Computed properties of Ba2Cd3Ge (R-3m)

Ba2Cd3Ge was modelled from Ba2Mg3Al (R-3m) by replacing Al by Ge, then replacing Mg by Cd.

How was it computed?
PBEsol: plane-wave DFT (our DFT code), gave the structure
HSE06: hybrid DFT (our DFT code), relaxed for itself
PET-MAD-S 1.6: machine-learned potential, relaxed for itself

Computing times, on virtual CPUs of a shared AMD EPYC server
Method | k-points | One run
PBEsol (our DFT code) | 8×8×8 | 61 s on 1 CPU
r2SCAN (our DFT code) | 8×8×8 | 52 s on 1 CPU
SCAN+rVV10 (VASP) | 8×8×8 | not given
HSE06 (our DFT code) | 7×7×7 | 60 s on 8 CPUs
PET-MAD-S 1.6 | n/a | under 1 s on 1 CPU
One run is the wall time to compute the 6-atom cell from scratch, at fixed geometry with those k-points, plus any analysis of its bands, orbitals and charges, which differs between methods.

HSE06 tends to make a metal's bands too wide and its moments too large, so a GGA is often nearer to measurement. The density of states is a broadened average over interpolated bands, and can be 20% or more from the value at the Fermi level itself.

What does the calculation predict?
Property | Method and value
Formation energy (eV/atom) | PBEsol gives −0.361, HSE06 gives −0.335, PET-MAD-S 1.6 gives −0.384
Volume per atom (Å³) | PBEsol gives 27.04, HSE06 gives 28.93, PET-MAD-S 1.6 gives 28.44
Bulk modulus (GPa) | PBEsol gives 42, HSE06 gives 35, PET-MAD-S 1.6 gives 36
Density of states at E_F (states/eV per atom) | PBEsol gives 0.66, HSE06 gives 0.57
Shear modulus (GPa) | PBEsol gives 21, HSE06 gives 19, PET-MAD-S 1.6 gives 19
Debye temperature from elasticity (K) | PBEsol gives 191, HSE06 gives 182, PET-MAD-S 1.6 gives 184

It has no band gap in PBEsol. It has none in HSE06 either.

What is known of its stability?
At 0 K, PBEsol finds no imaginary vibration at the zone centre, though PET-MAD-S 1.6 finds it unstable, with imaginary vibration in a supercell of 48 atoms (down to 34i cm⁻¹).

Where are the atoms?
data_Ba2Cd3Ge
_symmetry_space_group_name_H-M 'R-3m'
_symmetry_Int_Tables_number 166
_cell_length_a 5.977
_cell_length_b 5.977
_cell_length_c 15.73
_cell_angle_alpha 90
_cell_angle_beta 90
_cell_angle_gamma 120
loop_
_atom_site_label
_atom_site_fract_x
_atom_site_fract_y
_atom_site_fract_z
Cd1 0 0.5 0.5
Ge1 0 0 0
Ba1 0 0 0.368